Relaxed structures: Ta2NbAl9

A uniaxial stress strained Ta2NbAl9 along [001]. Positive strain is tensile. Indices refer to the conventional cell of the ordered crystal (Fmmm). On the tetragonal axes of the simpler crystal in which Nb and Ta aren't told apart, [001] is of the type <110>. The atoms and the rest of the lattice relaxed, so that the only stress is the imposed one.

Ta2NbAl9 (Fmmm), relaxed in PBEsol (CP2K):
{"group": "Fmmm", "cell": {"a": 5.432, "b": 8.547, "c": 16.296}, "sites": [["Al", "4a", 0, 0, 0], ["Al", "8f", 0.25, 0.25, 0.25], ["Al", "8i", 0, 0, 0.3336], ["Al", "16j", 0.25, 0.25, 0.0835], ["Nb", "4b", 0, 0, 0.5], ["Ta", "8i", 0, 0, 0.1665]]}

Ta2NbAl9 (Fmmm), -0.8% uniaxial strain along [001], relaxed in PBE (GPAW):
{"group": "Fmmm", "cell": {"a": 5.461, "b": 8.605, "c": 16.237}, "sites": [["Al", "4a", 0, 0, 0], ["Al", "8f", 0.25, 0.25, 0.25], ["Al", "8i", 0, 0, 0.3337], ["Al", "16j", 0.25, 0.25, 0.0834], ["Nb", "4b", 0, 0, 0.5], ["Ta", "8i", 0, 0, 0.1665]]}

Ta2NbAl9 (Fmmm), -0.8% uniaxial strain along [001], relaxed in PBEsol (CP2K):
{"group": "Fmmm", "cell": {"a": 5.436, "b": 8.558, "c": 16.166}, "sites": [["Al", "4a", 0, 0, 0], ["Al", "8f", 0.25, 0.25, 0.25], ["Al", "8i", 0, 0, 0.3336], ["Al", "16j", 0.25, 0.25, 0.0835], ["Nb", "4b", 0, 0, 0.5], ["Ta", "8i", 0, 0, 0.1665]]}

Ta2NbAl9 (Fmmm), +0.8% uniaxial strain along [001], relaxed in PBE (GPAW):
{"group": "Fmmm", "cell": {"a": 5.452, "b": 8.581, "c": 16.499}, "sites": [["Al", "4a", 0, 0, 0], ["Al", "8f", 0.25, 0.25, 0.25], ["Al", "8i", 0, 0, 0.3336], ["Al", "16j", 0.25, 0.25, 0.0834], ["Nb", "4b", 0, 0, 0.5], ["Ta", "8i", 0, 0, 0.1665]]}

Ta2NbAl9 (Fmmm), +0.8% uniaxial strain along [001], relaxed in PBEsol (CP2K):
{"group": "Fmmm", "cell": {"a": 5.429, "b": 8.535, "c": 16.426}, "sites": [["Al", "4a", 0, 0, 0], ["Al", "8f", 0.25, 0.25, 0.25], ["Al", "8i", 0, 0, 0.3336], ["Al", "16j", 0.25, 0.25, 0.0835], ["Nb", "4b", 0, 0, 0.5], ["Ta", "8i", 0, 0, 0.1665]]}

Ta2NbAl9 (Fmmm), +1.6% uniaxial strain along [001], relaxed in PBE (GPAW):
{"group": "Fmmm", "cell": {"a": 5.448, "b": 8.569, "c": 16.63}, "sites": [["Al", "4a", 0, 0, 0], ["Al", "8f", 0.25, 0.25, 0.25], ["Al", "8i", 0, 0, 0.3336], ["Al", "16j", 0.25, 0.25, 0.0834], ["Nb", "4b", 0, 0, 0.5], ["Ta", "8i", 0, 0, 0.1665]]}

Ta2NbAl9 (Fmmm), +1.6% uniaxial strain along [001], relaxed in PBEsol (CP2K):
{"group": "Fmmm", "cell": {"a": 5.425, "b": 8.524, "c": 16.557}, "sites": [["Al", "4a", 0, 0, 0], ["Al", "8f", 0.25, 0.25, 0.25], ["Al", "8i", 0, 0, 0.3336], ["Al", "16j", 0.25, 0.25, 0.0835], ["Nb", "4b", 0, 0, 0.5], ["Ta", "8i", 0, 0, 0.1665]]}

Ta2NbAl9 (Fmmm), +1.6% uniaxial strain along [001], other dimensions held, relaxed in PBE (GPAW):
{"group": "Fmmm", "cell": {"a": 5.456, "b": 8.593, "c": 16.63}, "sites": [["Al", "4a", 0, 0, 0], ["Al", "8f", 0.25, 0.25, 0.25], ["Al", "8i", 0, 0, 0.3336], ["Al", "16j", 0.25, 0.25, 0.0834], ["Nb", "4b", 0, 0, 0.5], ["Ta", "8i", 0, 0, 0.1665]]}

Ta2NbAl9 (Fmmm), +1.6% uniaxial strain along [001], other dimensions held, relaxed in PBEsol (CP2K):
{"group": "Fmmm", "cell": {"a": 5.432, "b": 8.547, "c": 16.557}, "sites": [["Al", "4a", 0, 0, 0], ["Al", "8f", 0.25, 0.25, 0.25], ["Al", "8i", 0, 0, 0.3336], ["Al", "16j", 0.25, 0.25, 0.0835], ["Nb", "4b", 0, 0, 0.5], ["Ta", "8i", 0, 0, 0.1665]]}
